Relaxed structures from a DFT study of Nb on Al's site in AlN (P63mc)

They can include metastable forms and reference structures, such as a clean host or a free molecule. Learned potentials proposed many of the starting structures, and made any amorphous part.

A periodic cell (Al77N78Nb, charge -1, atomic moments summing to 2 μB), relaxed in r2SCAN:
156
Lattice="10.8748 2.6908 4.9791 6.2141 5.3816 -9.9581 -1.5535 8.0724 9.9581" pbc="T T T"
Al 7.765 6.271 -7.448
N 10.876 6.277 -5.553
N 4.641 6.273 -5.543
N 7.781 6.274 -5.538
Al 4.653 4.485 -4.972
Al 7.769 4.487 -4.967
Al 6.21 7.181 -5.001
Al 9.323 7.175 -4.964
Al 12.439 7.174 -4.97
N 4.664 4.484 -3.071
N 7.771 4.483 -3.064
N 6.214 7.178 -3.088
N 9.327 7.178 -3.063
N 12.422 7.176 -3.064
N 7.768 9.867 -3.063
N 10.864 9.87 -3.065
N 13.969 9.867 -3.071
N 15.523 7.158 -3.04
Al 3.108 3.587 -2.484
Al 6.214 3.586 -2.487
Al 4.664 6.28 -2.493
Al 7.764 6.285 -2.497
Al 10.875 6.277 -2.472
Al 13.976 6.277 -2.483
Al 6.211 8.968 -2.487
Al 9.316 8.97 -2.472
Al 12.421 8.97 -2.477
Al 15.535 8.961 -2.474
N 3.115 3.597 -0.582
N 6.215 3.586 -0.589
N 4.668 6.281 -0.589
N 7.767 6.283 -0.599
N 10.874 6.269 -0.567
N 13.975 6.279 -0.586
N 6.218 8.955 -0.584
N 9.323 8.963 -0.577
N 12.422 8.968 -0.579
N 4.664 11.603 -0.612
N 7.765 11.637 -0.562
N 10.875 11.655 -0.574
N 13.977 11.659 -0.58
Al 3.195 1.799 0.01
Al 4.664 4.49 0.004
Al 7.758 4.495 -0.012
Al 10.877 4.483 0.046
Al 3.118 7.183 0.007
Al 6.218 7.173 0.006
Al 9.317 7.174 0.005
Al 12.43 7.175 0.008
Al 4.664 9.853 0.003
Al 7.766 9.861 0.013
Al 10.871 9.863 0.015
Al 13.975 9.866 0.013
Al 6.169 12.577 0.03
Al 9.311 12.553 0.012
Al 12.427 12.556 0.014
N 3.117 1.795 1.911
N 1.556 4.499 1.911
N 4.65 4.49 1.903
N 7.734 4.502 1.868
N 3.111 7.179 1.905
N 6.208 7.177 1.908
N 9.307 7.178 1.895
N 12.437 7.18 1.898
N 4.661 9.866 1.907
N 7.765 9.86 1.913
N 10.872 9.862 1.915
N 13.98 9.868 1.911
N 6.225 12.54 1.942
N 15.53 12.548 1.901
N 9.324 12.557 1.916
N 12.427 12.555 1.913
N 10.876 4.474 1.977
N -0.001 1.822 2.083
Al 3.097 3.588 2.498
Al 6.201 3.593 2.502
Al 9.259 3.564 2.456
Al 1.558 6.285 2.495
Al 4.656 6.28 2.501
Al 7.763 6.279 2.496
Al 10.872 6.312 2.512
Al 3.11 8.97 2.493
Al 6.211 8.971 2.5
Al 9.315 8.968 2.506
Al 12.43 8.97 2.505
Al 4.66 11.665 2.504
Al 7.771 11.656 2.505
Al 10.874 11.659 2.503
Al 13.981 11.66 2.503
Al 12.439 14.347 2.527
Al 9.327 14.35 2.507
N 9.042 3.498 4.286
N -0.005 3.614 4.419
N 3.085 3.587 4.401
N 6.141 3.588 4.397
N 1.558 6.283 4.392
N 4.649 6.284 4.402
N 7.751 6.29 4.398
N 10.869 6.471 4.361
N 3.111 8.97 4.389
N 6.209 8.975 4.401
N 9.299 9.004 4.403
N 12.446 9.003 4.401
N 4.658 11.661 4.408
N 7.768 11.666 4.408
N 10.872 11.66 4.402
N 13.983 11.656 4.401
N 12.433 14.328 4.421
Nb 10.877 4.316 4.904
Al 1.545 4.493 4.997
Al 4.623 4.49 4.994
Al 7.68 4.49 4.987
Al 3.1 7.183 4.993
Al 6.204 7.183 4.99
Al 9.307 7.211 4.991
Al 12.434 7.21 4.989
Al 1.563 9.873 4.97
Al 4.658 9.87 4.987
Al 7.757 9.882 4.994
Al 10.874 9.869 4.986
Al 9.322 12.558 4.992
Al 12.429 12.551 4.995
Al 14.032 15.27 5.007
N 0.003 7.152 6.858
N 3.103 7.178 6.894
N 6.208 7.178 6.889
N 9.307 7.186 6.892
N 1.587 9.88 6.851
N 4.671 9.867 6.881
N 7.765 9.874 6.894
N 10.873 9.868 6.89
N 12.423 12.549 6.898
N 9.322 12.557 6.894
Al 0.062 8.943 7.436
Al 1.547 6.277 7.504
Al 4.656 6.28 7.487
Al 7.764 6.277 7.478
Al 10.872 6.305 7.496
Al 3.121 8.974 7.483
Al 6.216 8.97 7.478
Al 9.318 8.971 7.474
Al 7.77 11.665 7.486
Al 10.871 11.659 7.484
N 0.28 8.877 9.268
N 3.18 8.967 9.379
N 6.231 8.964 9.372
N 9.323 8.969 9.366
N 7.773 11.664 9.391
N 10.87 11.661 9.389
Al 9.314 7.177 9.968
Al 4.698 9.869 9.977
Al 7.776 9.858 9.958
Al 10.876 9.856 9.956
N 7.767 9.845 11.839
N 4.672 9.868 11.878
Al 9.322 8.962 12.449

A periodic cell (Al31N32Nb, charge +2), relaxed in HSE06:
64
Lattice="7.7677 2.6908 -4.9791 -1.5535 8.0724 -4.9791 7.7677 2.6908 4.9791" pbc="T T T"
N 4.66 9.873 -8.052
N 7.767 9.87 -8.052
Al 3.108 8.959 -7.462
Al 6.213 8.973 -7.459
N 4.669 6.272 -5.56
N 7.767 6.327 -5.576
N 3.122 8.964 -5.565
N 6.216 8.982 -5.564
N 9.319 8.98 -5.566
N 10.864 11.655 -5.566
Al 4.59 4.503 -4.955
Nb 7.768 4.486 -5.027
Al 3.107 7.175 -4.971
Al 6.162 7.226 -4.956
Al 9.369 7.226 -4.957
Al 4.665 9.863 -4.973
Al 7.768 9.862 -4.971
Al 10.871 9.868 -4.97
Al 12.407 12.489 -4.957
N 1.557 4.49 -3.074
N 4.659 4.485 -3.07
N 7.763 4.486 -3.089
N 10.871 4.482 -3.073
N 3.107 7.174 -3.077
N 6.213 7.175 -3.07
N 9.315 7.172 -3.072
N 12.415 7.178 -3.073
N 4.657 9.86 -3.075
N 7.768 9.857 -3.072
N 10.874 9.866 -3.073
N 13.973 9.875 -3.074
Al 3.101 3.586 -2.482
Al 1.564 6.281 -2.484
Al 4.652 6.283 -2.476
Al 10.87 6.277 -2.48
Al 3.11 8.958 -2.484
Al 6.212 8.975 -2.482
Al 9.33 8.973 -2.483
Al 12.423 8.972 -2.486
Al 6.163 3.562 -2.445
Al 9.368 3.56 -2.445
Al 7.764 6.334 -2.445
N 1.595 0.871 -0.597
N 3.103 3.585 -0.58
N 6.212 3.592 -0.565
N 9.314 3.591 -0.565
N 4.654 6.282 -0.583
N 7.762 6.276 -0.565
N 10.863 6.27 -0.585
N 13.94 6.254 -0.596
N 6.213 8.974 -0.58
N 9.334 8.958 -0.586
Al 3.177 1.811 0.021
Al 4.654 4.5 0.007
Al 7.763 4.486 0.022
Al 10.878 4.486 0.008
Al 6.197 7.173 0.006
Al 9.325 7.172 0.006
Al 7.788 9.795 0.021
N 10.882 4.488 1.907
N 7.765 4.486 1.966
Al 6.178 3.57 2.424
Al 9.353 3.568 2.423
Al 7.765 6.317 2.423

A periodic cell (Al31N32Nb, charge +1, net moment 1 μB), relaxed in HSE06:
64
Lattice="7.7677 2.6908 -4.9791 -1.5535 8.0724 -4.9791 7.7677 2.6908 4.9791" pbc="T T T"
N 4.657 9.87 -8.044
N 7.771 9.868 -8.049
Al 3.11 8.964 -7.457
Al 6.213 8.978 -7.462
N 4.679 6.271 -5.558
N 7.793 6.408 -5.6
N 3.134 8.964 -5.562
N 6.216 8.989 -5.567
N 9.332 8.989 -5.566
N 10.861 11.64 -5.564
Nb 7.718 4.473 -5.126
Al 4.583 4.494 -4.95
Al 0.031 7.139 -4.961
Al 3.114 7.175 -4.974
Al 6.193 7.223 -4.96
Al 9.362 7.226 -4.953
Al 4.669 9.866 -4.973
Al 7.773 9.864 -4.977
Al 10.875 9.864 -4.965
Al 12.401 12.484 -4.95
N 1.563 4.495 -3.082
N 4.653 4.484 -3.062
N 7.751 4.481 -3.051
N 10.872 4.481 -3.062
N 3.111 7.174 -3.08
N 6.212 7.181 -3.068
N 9.312 7.171 -3.065
N 12.41 7.18 -3.076
N 4.656 9.855 -3.076
N 7.77 9.852 -3.082
N 10.874 9.865 -3.066
N 13.968 9.88 -3.081
Al 3.1 3.584 -2.477
Al 6.19 3.58 -2.452
Al 9.325 3.578 -2.466
Al 1.565 6.284 -2.483
Al 4.658 6.282 -2.48
Al 7.756 6.291 -2.463
Al 10.863 6.275 -2.48
Al 3.105 8.956 -2.481
Al 6.216 8.975 -2.481
Al 9.326 8.966 -2.48
Al 12.427 8.971 -2.483
N 1.672 0.853 -0.623
N 3.107 3.585 -0.576
N 6.213 3.594 -0.555
N 9.313 3.592 -0.562
N 13.853 6.199 -0.6
N 4.659 6.283 -0.584
N 7.76 6.277 -0.561
N 10.85 6.269 -0.586
N 6.219 8.981 -0.579
N 9.339 8.956 -0.585
Al 3.168 1.798 0.026
Al 4.654 4.497 0.005
Al 7.765 4.487 0.034
Al 10.876 4.482 0.002
Al 6.204 7.179 0.003
Al 9.318 7.173 0.003
N 10.889 4.49 1.896
N 7.763 4.486 2.002
Al 6.163 3.562 2.442
Al 7.766 6.336 2.447
Al 9.369 3.561 2.45

A periodic cell (Al31N32Nb, net moment 2 μB), relaxed in HSE06:
64
Lattice="7.7677 2.6908 -4.9791 -1.5535 8.0724 -4.9791 7.7677 2.6908 4.9791" pbc="T T T"
N 4.657 9.872 -8.042
N 7.774 9.862 -8.036
Al 3.114 8.97 -7.454
Al 6.21 8.981 -7.459
N 4.674 6.27 -5.553
N 7.762 6.496 -5.611
N 3.145 8.963 -5.561
N 6.206 9.004 -5.566
N 9.341 8.994 -5.562
N 10.862 11.63 -5.562
Nb 7.768 4.484 -5.238
Al 0.039 7.129 -4.95
Al 3.113 7.171 -4.975
Al 6.19 7.234 -4.95
Al 9.339 7.225 -4.953
Al 4.668 9.877 -4.973
Al 7.773 9.863 -4.981
Al 10.877 9.864 -4.959
Al 12.394 12.516 -4.953
N 1.565 4.494 -3.083
N 4.65 4.484 -3.056
N 10.881 4.48 -3.057
N 3.11 7.173 -3.08
N 6.209 7.184 -3.056
N 9.313 7.175 -3.063
N 12.402 7.186 -3.087
N 7.771 9.845 -3.089
N 4.658 9.85 -3.083
N 10.873 9.867 -3.059
N 13.959 9.883 -3.088
N 7.765 4.486 -3.019
Al 3.099 3.581 -2.475
Al 6.219 3.597 -2.474
Al 9.311 3.593 -2.472
Al -0.006 3.657 -2.509
Al 1.566 6.282 -2.477
Al 4.658 6.279 -2.482
Al 7.761 6.269 -2.474
Al 10.862 6.276 -2.48
Al 3.11 8.956 -2.477
Al 6.216 8.978 -2.475
Al 9.323 8.962 -2.475
Al 12.429 8.969 -2.477
N 1.745 0.786 -0.634
N 3.094 3.577 -0.574
N 6.205 3.598 -0.556
N 9.315 3.59 -0.556
N 13.79 6.173 -0.632
N 4.654 6.281 -0.585
N 7.754 6.28 -0.556
N 10.84 6.267 -0.588
N 9.345 8.938 -0.582
N 6.216 8.984 -0.574
Al 3.167 1.783 0.029
Al 4.647 4.493 0.001
Al 7.762 4.487 0.037
Al 10.879 4.481 -0.002
Al 6.199 7.182 0.001
Al 9.316 7.163 0.006
Al 12.365 7.166 0.029
N 10.894 4.491 1.891
N 7.764 4.486 2.016
Al 6.151 3.557 2.47
Al 9.38 3.553 2.467

A periodic cell (Al31N32Nb, charge -1, net moment 3 μB), relaxed in HSE06:
64
Lattice="7.7677 2.6908 -4.9791 -1.5535 8.0724 -4.9791 7.7677 2.6908 4.9791" pbc="T T T"
N 4.66 9.868 -8.033
N 7.78 9.856 -8.02
Al 3.116 8.976 -7.46
Al 6.213 8.978 -7.456
N 4.649 6.288 -5.557
N 7.756 6.471 -5.6
N 3.163 8.971 -5.564
N 6.209 9.001 -5.564
N 9.351 8.989 -5.562
N 10.888 11.638 -5.556
Nb 7.795 4.353 -5.134
Al -0.033 7.187 -4.954
Al 3.088 7.181 -4.976
Al 6.199 7.211 -4.967
Al 9.32 7.21 -4.961
Al 4.677 9.877 -4.974
Al 7.781 9.853 -4.987
Al 10.883 9.874 -4.96
Al 12.466 12.581 -4.961
N 1.558 4.484 -3.072
N 4.65 4.486 -3.063
N 10.884 4.484 -3.057
N 3.107 7.177 -3.077
N 6.203 7.18 -3.072
N 9.309 7.182 -3.064
N 12.391 7.196 -3.102
N 7.769 9.844 -3.099
N 4.661 9.854 -3.089
N 10.864 9.869 -3.057
N 13.958 9.874 -3.081
N 7.769 4.505 -2.945
Al -0.011 3.631 -2.473
Al 3.1 3.582 -2.479
Al 6.224 3.593 -2.475
Al 9.311 3.586 -2.466
Al 1.565 6.276 -2.478
Al 4.658 6.281 -2.486
Al 7.756 6.286 -2.462
Al 10.857 6.284 -2.48
Al 3.12 8.962 -2.464
Al 6.215 8.97 -2.485
Al 9.312 8.968 -2.46
Al 12.419 8.972 -2.475
N 1.837 0.792 -0.687
N 13.708 6.193 -0.675
N 3.1 3.586 -0.579
N 6.204 3.597 -0.553
N 4.652 6.276 -0.59
N 10.813 6.279 -0.59
N 6.215 8.923 -0.605
N 9.316 8.944 -0.568
N 9.333 3.583 -0.548
N 7.749 6.275 -0.547
Al 3.19 1.794 0.02
Al 4.645 4.496 -0.005
Al 7.771 4.483 0.027
Al 10.902 4.49 -0.012
Al 6.197 7.168 0.005
Al 9.294 7.175 0.017
Al 12.346 7.183 0.014
N 10.905 4.501 1.873
N 7.766 4.476 1.998
Al 6.146 3.567 2.468
Al 9.389 3.558 2.451

A periodic cell (Al31N32Nb, charge -2, net moment 4 μB), relaxed in HSE06:
64
Lattice="7.7677 2.6908 -4.9791 -1.5535 8.0724 -4.9791 7.7677 2.6908 4.9791" pbc="T T T"
N 4.638 9.845 -8.006
N 7.775 9.861 -8.011
Al 3.088 8.975 -7.442
Al 6.208 8.972 -7.435
N 4.602 6.314 -5.581
N 7.811 6.486 -5.645
N 3.125 8.981 -5.552
N 9.352 8.992 -5.551
N 6.215 8.967 -5.549
N 10.882 11.633 -5.542
Nb 7.576 4.38 -4.955
Al 4.664 4.521 -4.954
Al 6.221 7.111 -4.961
Al 3.069 7.196 -4.969
Al 9.329 7.204 -4.962
Al 7.774 9.845 -4.968
Al 4.672 9.854 -4.994
Al 10.876 9.877 -4.955
Al -0.065 7.238 -4.949
Al 12.462 12.581 -4.947
N 1.558 4.498 -3.079
N 3.102 7.185 -3.067
N 6.206 7.185 -3.053
N 9.31 7.197 -3.055
N 12.38 7.21 -3.124
N 4.659 9.839 -3.118
N 7.759 9.859 -3.08
N 10.846 9.876 -3.059
N 13.951 9.878 -3.081
N 4.624 4.488 -3.031
N 10.892 4.494 -3.045
N 7.814 4.514 -2.788
Al -0.007 3.623 -2.494
Al 3.087 3.589 -2.472
Al 6.228 3.601 -2.495
Al 1.56 6.277 -2.466
Al 4.658 6.283 -2.482
Al 10.865 6.296 -2.458
Al 3.125 8.977 -2.454
Al 6.205 8.975 -2.489
Al 12.404 8.981 -2.483
Al 9.343 3.583 -2.43
Al 7.76 6.302 -2.437
Al 9.3 8.983 -2.448
N 13.651 6.112 -0.781
N 1.754 0.853 -0.663
N 3.102 3.595 -0.576
N 6.195 3.584 -0.55
N 4.652 6.288 -0.587
N 10.823 6.302 -0.57
N 6.209 8.938 -0.604
N 9.289 8.977 -0.557
N 9.355 3.574 -0.526
N 7.753 6.306 -0.53
Al 3.136 1.806 0.022
Al 4.643 4.497 -0.021
Al 7.771 4.486 -0.026
Al 10.905 4.507 0.005
Al 6.196 7.183 0.011
Al 9.304 7.199 0.021
N 7.749 4.486 1.933
N 10.885 4.507 1.89
Al 6.144 3.565 2.401
Al 9.344 3.587 2.483

A periodic cell (Al31N32Nb, charge -4, net moment 4 μB), relaxed in HSE06:
64
Lattice="7.7677 2.6908 -4.9791 -1.5535 8.0724 -4.9791 7.7677 2.6908 4.9791" pbc="T T T"
N 4.62 9.821 -8.003
N 7.799 9.731 -7.941
Al 6.2 8.935 -7.432
Al 3.046 8.968 -7.421
N 7.756 6.458 -5.741
N 4.608 6.298 -5.566
N 6.164 8.943 -5.553
N 9.379 8.919 -5.534
N 3.037 8.97 -5.524
N 10.938 11.619 -5.534
Al 7.777 9.806 -5.056
Al 4.724 4.496 -4.966
Al 6.226 7.098 -4.966
Al 3.058 7.193 -4.957
Al 4.61 9.826 -4.972
Al 9.288 7.084 -4.946
Al -0.099 7.357 -4.903
Al 10.88 9.852 -4.95
Al 12.482 12.614 -4.946
Nb 7.835 4.436 -4.649
N 7.759 9.81 -3.178
N 1.579 4.459 -3.102
N 4.615 4.472 -3.051
N 3.114 7.16 -3.052
N 6.193 7.205 -3.051
N 12.393 7.215 -3.105
N 4.687 9.841 -3.102
N 10.844 9.873 -3.053
N 13.921 9.861 -3.106
N 11.001 4.509 -2.959
N 9.331 7.217 -3.024
Al 9.335 3.57 -2.611
Al 3.083 3.547 -2.486
Al 6.162 3.554 -2.45
Al 4.671 6.261 -2.481
Al 7.761 6.324 -2.451
Al 10.889 6.292 -2.453
Al 6.228 8.994 -2.486
Al 12.398 8.976 -2.477
N 7.71 4.507 -2.422
Al 1.581 6.208 -2.438
Al 3.173 8.963 -2.438
Al 9.282 9.006 -2.443
N 1.67 0.817 -0.966
N 13.811 6.181 -0.761
N 9.406 3.528 -0.581
N 3.095 3.57 -0.596
N 4.663 6.266 -0.587
N 10.863 6.318 -0.574
N 6.213 8.971 -0.596
N 6.109 3.52 -0.539
N 7.763 6.386 -0.54
N 9.276 9.012 -0.546
Al 7.76 4.478 -0.308
Al 10.923 4.489 -0.077
Al 4.617 4.464 0
Al 6.2 7.206 -0.001
Al 9.321 7.222 0.007
Al 2.887 1.772 0.078
N 7.728 4.497 1.714
N 10.909 4.503 1.801
Al 9.3 3.589 2.24
Al 6.21 3.593 2.399
Al 7.752 6.264 2.398

A periodic cell (Al31N32Nb, charge -3, net moment 5 μB), relaxed in HSE06:
64
Lattice="7.7677 2.6908 -4.9791 -1.5535 8.0724 -4.9791 7.7677 2.6908 4.9791" pbc="T T T"
N 7.777 9.814 -8.012
N 4.63 9.854 -8.042
Al 6.194 8.966 -7.457
Al 3.065 8.979 -7.436
N 0.453 8.698 -5.731
N 4.606 6.299 -5.558
N 7.679 6.51 -5.635
N 6.184 9.013 -5.572
N 9.351 8.948 -5.549
N 3.162 8.989 -5.544
N 10.899 11.629 -5.549
Nb 8.005 4.334 -5.067
Al 9.287 7.097 -4.97
Al 3.045 7.2 -4.976
Al 6.16 7.217 -4.981
Al 7.778 9.842 -5.006
Al 4.66 9.891 -4.963
Al 10.867 9.86 -4.956
Al 12.47 12.61 -4.969
Al -0.031 7.148 -4.948
N 1.541 4.467 -3.077
N 4.618 4.494 -3.083
N 3.087 7.177 -3.068
N 6.176 7.192 -3.083
N 9.307 7.193 -3.064
N 12.396 7.198 -3.088
N 7.745 9.843 -3.128
N 4.66 9.87 -3.077
N 10.846 9.873 -3.053
N 13.937 9.868 -3.088
N 10.915 4.487 -3.033
N 7.708 4.509 -2.801
Al 3.079 3.568 -2.487
Al 6.172 3.581 -2.489
Al 9.301 3.589 -2.537
Al 1.553 6.243 -2.456
Al 4.644 6.278 -2.491
Al 7.743 6.303 -2.49
Al 10.858 6.282 -2.478
Al 3.127 8.972 -2.456
Al 6.208 8.988 -2.487
Al 9.283 8.985 -2.457
Al 12.403 8.974 -2.474
N 13.727 6.223 -0.655
N 3.14 3.612 -0.606
N 6.156 3.576 -0.592
N 9.356 3.557 -0.609
N 4.647 6.276 -0.591
N 7.739 6.319 -0.593
N 10.813 6.267 -0.593
N 6.199 8.912 -0.606
N 9.322 8.896 -0.565
Al 7.756 4.481 -0.157
Al 3.106 1.818 0.031
Al 4.651 4.494 0.008
Al 10.891 4.472 -0.027
Al 9.29 7.148 0.015
Al 6.192 7.162 0.008
Al 12.356 7.185 -0.001
N 7.72 4.502 1.725
N 10.874 4.499 1.851
Al 6.229 3.607 2.499
Al 9.282 3.6 2.471
Al 7.749 6.241 2.498

A periodic cell (Al31N32Nb, charge -2), relaxed in HSE06:
64
Lattice="7.7677 2.6908 -4.9791 -1.5535 8.0724 -4.9791 7.7677 2.6908 4.9791" pbc="T T T"
N 4.648 9.844 -8.029
N 7.763 9.843 -8.026
Al 3.096 8.961 -7.44
Al 6.205 8.956 -7.448
N 7.75 6.593 -5.578
N 6.189 9.014 -5.56
N 9.349 8.995 -5.552
N 10.856 11.605 -5.552
Nb 7.759 4.478 -5.513
N 4.653 6.272 -5.532
N 3.15 8.965 -5.548
Al 3.093 7.172 -4.965
Al 4.662 9.897 -4.969
Al 7.767 9.864 -4.986
Al 4.58 4.464 -4.931
Al 0.028 7.128 -4.938
Al 6.182 7.238 -4.932
Al 9.326 7.218 -4.936
Al 10.876 9.853 -4.939
Al 12.384 12.515 -4.936
N 1.539 4.482 -3.084
N 7.749 4.485 -3.077
N 3.09 7.175 -3.069
N 9.324 7.182 -3.05
N 12.407 7.176 -3.093
N 7.772 9.844 -3.098
N 4.646 9.864 -3.084
N 13.961 9.869 -3.093
N 4.61 4.485 -3.04
N 10.884 4.485 -3.047
N 6.18 7.203 -3.04
N 10.881 9.852 -3.038
Al 3.055 3.556 -2.464
Al 6.216 3.598 -2.531
Al 9.284 3.599 -2.527
Al 1.547 6.26 -2.465
Al 4.642 6.279 -2.475
Al 7.75 6.255 -2.531
Al 10.873 6.277 -2.469
Al 12.457 8.942 -2.455
Al 3.111 8.968 -2.464
Al 6.206 9.014 -2.464
Al 9.313 8.967 -2.461
Al -0.02 3.58 -2.446
N 1.825 0.729 -0.622
N 3.089 3.575 -0.564
N 6.187 3.593 -0.612
N 9.321 3.576 -0.613
N 13.689 6.119 -0.597
N 4.647 6.275 -0.58
N 7.739 6.283 -0.612
N 10.813 6.261 -0.58
N 9.336 8.918 -0.569
N 6.206 8.974 -0.564
Al 3.153 1.776 0.041
Al 4.653 4.48 0.001
Al 7.758 4.48 -0.021
Al 10.866 4.469 -0.006
Al 9.286 7.142 0.011
Al 6.204 7.168 0.001
N 7.771 4.474 1.841
N 10.887 4.476 1.881
Al 6.203 3.593 2.536
Al 9.325 3.574 2.51

A periodic cell (Al31N32Nb, charge -1, net moment 1 μB), relaxed in HSE06:
64
Lattice="7.7677 2.6908 -4.9791 -1.5535 8.0724 -4.9791 7.7677 2.6908 4.9791" pbc="T T T"
N 4.654 9.864 -8.033
N 7.778 9.855 -8.025
Al 6.211 8.974 -7.454
Al 3.109 8.971 -7.446
N 7.751 6.537 -5.593
N 3.154 8.968 -5.554
N 6.202 9.011 -5.564
N 9.35 8.993 -5.556
N 10.868 11.624 -5.554
N 4.666 6.277 -5.545
Nb 7.796 4.419 -5.4
Al 3.107 7.176 -4.969
Al 4.672 9.889 -4.973
Al 7.775 9.861 -4.986
Al 4.583 4.481 -4.936
Al 0.036 7.137 -4.937
Al 6.194 7.235 -4.938
Al 9.322 7.214 -4.943
Al 10.879 9.864 -4.948
Al 12.395 12.538 -4.94
N 1.56 4.488 -3.08
N 3.105 7.176 -3.073
N 9.321 7.178 -3.056
N 12.409 7.185 -3.09
N 7.777 9.842 -3.097
N 4.659 9.853 -3.086
N 13.963 9.877 -3.086
N 4.638 4.489 -3.043
N 7.766 4.481 -3.047
N 10.889 4.483 -3.045
N 6.199 7.195 -3.044
N 10.875 9.865 -3.047
Al -0.003 3.635 -2.465
Al 3.089 3.573 -2.469
Al 6.231 3.602 -2.499
Al 9.297 3.599 -2.49
Al 1.565 6.272 -2.467
Al 4.656 6.283 -2.474
Al 7.761 6.255 -2.506
Al 10.87 6.279 -2.472
Al 3.116 8.961 -2.467
Al 6.217 8.996 -2.465
Al 9.322 8.962 -2.467
Al 12.437 8.963 -2.469
N 1.816 0.763 -0.641
N 3.095 3.581 -0.568
N 6.2 3.602 -0.575
N 9.32 3.589 -0.57
N 13.721 6.166 -0.624
N 4.654 6.285 -0.579
N 7.747 6.287 -0.58
N 10.825 6.27 -0.582
N 9.342 8.934 -0.573
N 6.214 8.991 -0.566
Al 3.175 1.791 0.042
Al 4.651 4.493 0.002
Al 7.761 4.492 0.021
Al 10.88 4.481 -0.005
Al 6.204 7.183 0.004
Al 9.3 7.158 0.009
N 10.895 4.488 1.884
N 7.764 4.494 1.953
Al 6.175 3.556 2.5
Al 9.364 3.552 2.474

A periodic cell (Al31N32Nb, charge +2), relaxed in DD-RSH-CAM:
64
Lattice="7.7677 2.6908 -4.9791 -1.5535 8.0724 -4.9791 7.7677 2.6908 4.9791" pbc="T T T"
N 4.659 9.871 -8.051
N 7.768 9.868 -8.051
Al 3.107 8.959 -7.462
Al 6.213 8.973 -7.459
N 4.666 6.275 -5.56
N 7.768 6.328 -5.576
N 3.121 8.964 -5.565
N 6.215 8.981 -5.564
N 9.32 8.98 -5.566
N 10.864 11.655 -5.566
Al 4.589 4.505 -4.955
Nb 7.766 4.484 -5.024
Al 3.106 7.175 -4.97
Al 6.16 7.226 -4.955
Al 9.371 7.227 -4.955
Al 4.665 9.864 -4.973
Al 7.768 9.861 -4.971
Al 10.872 9.867 -4.97
Al 12.408 12.487 -4.955
N 1.555 4.489 -3.075
N 4.657 4.484 -3.07
N 7.764 4.486 -3.084
N 10.873 4.483 -3.072
N 3.108 7.174 -3.076
N 6.212 7.178 -3.07
N 9.316 7.174 -3.072
N 12.416 7.177 -3.074
N 4.657 9.861 -3.075
N 7.769 9.859 -3.072
N 10.874 9.866 -3.073
N 13.974 9.875 -3.074
Al 3.099 3.585 -2.482
Al 1.565 6.28 -2.483
Al 4.653 6.282 -2.476
Al 10.871 6.277 -2.48
Al 3.111 8.958 -2.483
Al 6.212 8.977 -2.482
Al 9.33 8.973 -2.483
Al 12.423 8.972 -2.486
Al 6.16 3.56 -2.447
Al 9.371 3.558 -2.446
Al 7.763 6.338 -2.446
N 1.597 0.871 -0.597
N 3.103 3.585 -0.58
N 6.213 3.592 -0.568
N 9.316 3.59 -0.567
N 4.655 6.281 -0.583
N 7.763 6.277 -0.568
N 10.864 6.271 -0.585
N 13.937 6.252 -0.597
N 6.214 8.973 -0.58
N 9.332 8.959 -0.586
Al 3.179 1.813 0.024
Al 4.655 4.5 0.006
Al 7.765 4.486 0.016
Al 10.879 4.486 0.008
Al 6.198 7.172 0.006
Al 9.325 7.172 0.006
Al 7.786 9.794 0.023
N 10.881 4.486 1.907
N 7.764 4.486 1.959
Al 6.181 3.571 2.422
Al 9.35 3.57 2.422
Al 7.764 6.314 2.422

A periodic cell (Al31N32Nb, charge +1, net moment 1 μB), relaxed in DD-RSH-CAM:
64
Lattice="7.7677 2.6908 -4.9791 -1.5535 8.0724 -4.9791 7.7677 2.6908 4.9791" pbc="T T T"
N 4.657 9.869 -8.044
N 7.771 9.868 -8.05
Al 3.11 8.963 -7.456
Al 6.213 8.979 -7.462
N 4.678 6.27 -5.558
N 7.793 6.406 -5.6
N 3.134 8.964 -5.562
N 6.216 8.989 -5.567
N 9.332 8.989 -5.566
N 10.861 11.64 -5.565
Nb 7.719 4.476 -5.121
Al 4.583 4.492 -4.951
Al 0.031 7.138 -4.962
Al 3.114 7.175 -4.973
Al 6.192 7.224 -4.961
Al 9.361 7.227 -4.954
Al 4.668 9.865 -4.973
Al 7.773 9.864 -4.977
Al 10.875 9.864 -4.966
Al 12.401 12.485 -4.951
N 1.562 4.495 -3.082
N 4.652 4.484 -3.063
N 10.872 4.481 -3.063
N 3.111 7.174 -3.08
N 6.212 7.181 -3.069
N 9.313 7.172 -3.065
N 12.41 7.179 -3.076
N 4.656 9.855 -3.076
N 7.771 9.853 -3.082
N 10.875 9.865 -3.067
N 13.968 9.88 -3.081
N 7.751 4.482 -3.047
Al 3.1 3.584 -2.477
Al 6.189 3.58 -2.451
Al 9.326 3.578 -2.465
Al 1.565 6.285 -2.483
Al 4.658 6.281 -2.481
Al 7.756 6.293 -2.462
Al 10.863 6.275 -2.481
Al 3.105 8.955 -2.481
Al 6.216 8.975 -2.481
Al 9.326 8.966 -2.48
Al 12.427 8.971 -2.483
N 1.669 0.853 -0.624
N 3.107 3.585 -0.576
N 6.212 3.593 -0.555
N 9.314 3.591 -0.562
N 13.858 6.2 -0.599
N 4.659 6.282 -0.584
N 7.76 6.277 -0.56
N 10.85 6.269 -0.587
N 6.219 8.98 -0.579
N 9.339 8.956 -0.585
Al 3.167 1.797 0.025
Al 4.654 4.496 0.005
Al 7.765 4.487 0.031
Al 10.876 4.482 0.002
Al 6.204 7.178 0.004
Al 9.319 7.173 0.004
N 10.889 4.49 1.896
N 7.763 4.486 2.001
Al 6.164 3.561 2.442
Al 7.766 6.336 2.448
Al 9.369 3.561 2.45
